Crystal record: Ti4Ta3MoC6 (P1)

This crystal was modelled from Ti2Ta2C3 (C2/m) by replacing 25% of the Ta by Mo in an ordered pattern.

r2SCAN: meta-GGA DFT, gave the structure
HSE06: hybrid DFT, relaxed for itself
HISS+SOC: hybrid DFT, at the r2SCAN geometry

Computing times, on virtual CPUs of a shared AMD EPYC server
Method | k-points | One run
r2SCAN | 7×7×7 | 4.8 min on 4 CPUs
HISS+SOC | 7×7×7 | 27 min on 16 CPUs
HSE06 | 7×7×7 | 6 min on 16 CPUs
One run is the wall time to compute the 14-atom cell from scratch, at fixed geometry with those k-points, plus any analysis of its bands, orbitals and charges, which differs between methods.

The formation energy's elemental references include diamond-cubic C. HSE06 tends to make a metal's bands too wide and its moments too large, so a GGA is often nearer to measurement. HISS+SOC tends to make a metal's bands too wide and its moments too large, so a GGA is often nearer to measurement. HISS is a doubly range-separated hybrid on PBE, with exact exchange only at middle range. The density of states is a broadened average over interpolated bands, and can be 20% or more from the value at the Fermi level itself.

Property | Method and value
Formation energy (eV/atom) | r2SCAN gives −0.838, HSE06 gives −0.841
Volume per atom (Å³) | r2SCAN gives 11.90, HSE06 gives 11.75
Density of states within 0.4 eV of E_F (states/eV per atom) | r2SCAN gives 0.37, HSE06 gives 0.28, HISS+SOC gives 0.28

It has no band gap in r2SCAN, and the states at the Fermi level are mainly Ti d and Ta d. It has none in HISS+SOC or HSE06 either.

At 0 K, the machine-learned potential PET-MAD-S 1.6 finds no imaginary vibration in a supercell of 28 atoms.

The crystal is triclinic (P1). Its primitive cell in POSCAR format:
Ti4Ta3MoC6
1.0
5.1454 1.5501 0.0114
-1.048 3.0997 5.2217
-1.0484 -3.0995 5.2215
C Ti Mo Ta
6 4 1 3
Direct
0.0006 0.0002 0.0017
0.0007 0.5007 0.5
0.5016 0.2484 0.4991
0.5 0.7474 0.9975
0.4987 0.753 0.5006
0.4991 0.2514 0.0025
0.2731 0.1152 0.2538
0.2726 0.6176 0.7517
0.7286 0.8832 0.7477
0.7291 0.3833 0.2475
0.7497 0.8669 0.2418
0.7519 0.3706 0.7465
0.2475 0.1309 0.7554
0.247 0.6314 0.2542